Computed properties of Y2Si3Ge (C2221)

Y2Si3Ge was modelled from YSi2 (I41/amd) by replacing 25% of the Si by Ge in an ordered pattern.

Our DFT code relaxed the cell in r2SCAN, with our DFT code's soft PAW datasets, plane waves to 500 eV, Gaussian smearing of 0.1 eV. A copy was also relaxed with PBEsol (our DFT code), the machine-learned potential PET-OMAD-S and BEEF-vdW (VASP).

Computing times, on virtual CPUs of a shared AMD EPYC server
Method | k-points | One run
r2SCAN (our DFT code) | 6×6×6 | 2.1 min on 1 CPU
PBEsol (our DFT code) | 6×6×6 | 69 s on 1 CPU
BEEF-vdW (VASP) | 6×6×6 | not given
r2SCAN (our DFT code, second run) | 6×6×6 | 81 s on 1 CPU
PET-OMAD-S | n/a | under 1 s on 1 CPU
One run is the wall time to compute the 12-atom cell from scratch, at fixed geometry with those k-points, plus any analysis of its bands, orbitals and charges, which differs between methods.

BEEF-vdW is a GGA with nonlocal correlation for dispersion forces, fitted with surface chemistry in mind. The density of states is a broadened average over interpolated bands, and can be 20% or more from the value at the Fermi level itself.

Property | r2SCAN | PBEsol | PET-OMAD-S | BEEF-vdW
Formation energy (eV/atom) | −0.564 | −0.610 | −0.607 | −0.488
Volume per atom (Å³) | 19.80 | 19.30 | 19.34 | 19.87
Bulk modulus (GPa) | n/a | 88 | 82 | n/a
Density of states within 0.4 eV of E_F (states/eV per atom) | 0.36 | 0.38 | n/a | 0.38
Shear modulus (GPa) | n/a | 32 | 26 | n/a
Debye temperature from elasticity (K) | n/a | 321 | 289 | n/a

It has no band gap in r2SCAN.

At 0 K, r2SCAN finds no imaginary vibration at the zone centre. Its r2SCAN energy of mixing from YSi2 and YGe2 in the I41/amd structure is +15 meV/atom.

The crystal is orthorhombic (C2221). Its primitive cell in POSCAR format:
Y2Si3Ge
1.0
3.9526 3.9526 0
3.9547 -3.9547 0
-1.9763 -1.9763 -7.6014
Si Ge Y
6 2 4
Direct
0.0817 0.0032 0.1575
0.5758 0.4968 0.1575
0.414 0.25 0.3281
0.086 0.75 0.6719
0.4183 0.5032 0.8425
0.9242 0.9968 0.8425
0.9195 0.75 0.3391
0.5805 0.25 0.6609
0.5003 0.75 0.5006
0.9997 0.25 0.4994
0.0005 0.5 0
0.4995 0 0